Relaxed structures: Co2RuAl3

In Co2RuAl3, every Ru atom was replaced by Ni, Rh or Pd. Each began in the structure of Co2RuAl3, and the atoms and the lattice relaxed within its symmetry.

Co2RuAl3 (P4/mmm), relaxed in mBEEF (VASP):
{"group": "P4/mmm", "cell": {"a": 2.88, "c": 8.578}, "sites": [["Al", "1d", 0.5, 0.5, 0.5], ["Al", "2h", 0.5, 0.5, 0.1722], ["Co", "2g", 0, 0, 0.34], ["Ru", "1a", 0, 0, 0]]}

Co2NiAl3 (P4/mmm), relaxed in AM05 (VASP):
{"group": "P4/mmm", "cell": {"a": 2.819, "c": 8.612}, "sites": [["Al", "1d", 0.5, 0.5, 0.5], ["Al", "2h", 0.5, 0.5, 0.1695], ["Co", "2g", 0, 0, 0.3339], ["Ni", "1a", 0, 0, 0]]}

Co2NiAl3 (P4/mmm), relaxed in mBEEF (VASP):
{"group": "P4/mmm", "cell": {"a": 2.817, "c": 8.544}, "sites": [["Al", "1d", 0.5, 0.5, 0.5], ["Al", "2h", 0.5, 0.5, 0.1684], ["Co", "2g", 0, 0, 0.3337], ["Ni", "1a", 0, 0, 0]]}

Co2RhAl3 (P4/mmm), spin-polarized, relaxed in r2SCAN (our DFT code):
{"group": "P4/mmm", "cell": {"a": 2.896, "c": 8.575}, "sites": [["Al", "1d", 0.5, 0.5, 0.5], ["Al", "2h", 0.5, 0.5, 0.1791], ["Co", "2g", 0, 0, 0.3384], ["Rh", "1a", 0, 0, 0]]}

Co2RhAl3 (P4/mmm), spin-polarized, relaxed in AM05 (VASP):
{"group": "P4/mmm", "cell": {"a": 2.881, "c": 8.59}, "sites": [["Al", "1d", 0.5, 0.5, 0.5], ["Al", "2h", 0.5, 0.5, 0.1783], ["Co", "2g", 0, 0, 0.3384], ["Rh", "1a", 0, 0, 0]]}

Co2RhAl3 (P4/mmm), spin-polarized, relaxed in mBEEF (VASP):
{"group": "P4/mmm", "cell": {"a": 2.883, "c": 8.532}, "sites": [["Al", "1d", 0.5, 0.5, 0.5], ["Al", "2h", 0.5, 0.5, 0.1785], ["Co", "2g", 0, 0, 0.3383], ["Rh", "1a", 0, 0, 0]]}

Co2RhAl3 (P4/mmm), spin-polarized, relaxed in HSE06 (our DFT code):
{"group": "P4/mmm", "cell": {"a": 2.906, "c": 8.539}, "sites": [["Al", "1d", 0.5, 0.5, 0.5], ["Al", "2h", 0.5, 0.5, 0.1796], ["Co", "2g", 0, 0, 0.3381], ["Rh", "1a", 0, 0, 0]]}

Co2PdAl3 (P4/mmm), relaxed in AM05 (VASP):
{"group": "P4/mmm", "cell": {"a": 2.805, "c": 9.301}, "sites": [["Al", "1d", 0.5, 0.5, 0.5], ["Al", "2h", 0.5, 0.5, 0.1892], ["Co", "2g", 0, 0, 0.3439], ["Pd", "1a", 0, 0, 0]]}

Co2PdAl3 (P4/mmm), relaxed in mBEEF (VASP):
{"group": "P4/mmm", "cell": {"a": 2.798, "c": 9.265}, "sites": [["Al", "1d", 0.5, 0.5, 0.5], ["Al", "2h", 0.5, 0.5, 0.1881], ["Co", "2g", 0, 0, 0.3441], ["Pd", "1a", 0, 0, 0]]}

Co2PdAl3 (P4/mmm), relaxed in HSE06 (our DFT code):
{"group": "P4/mmm", "cell": {"a": 2.8, "c": 9.309}, "sites": [["Al", "1d", 0.5, 0.5, 0.5], ["Al", "2h", 0.5, 0.5, 0.1913], ["Co", "2g", 0, 0, 0.3448], ["Pd", "1a", 0, 0, 0]]}
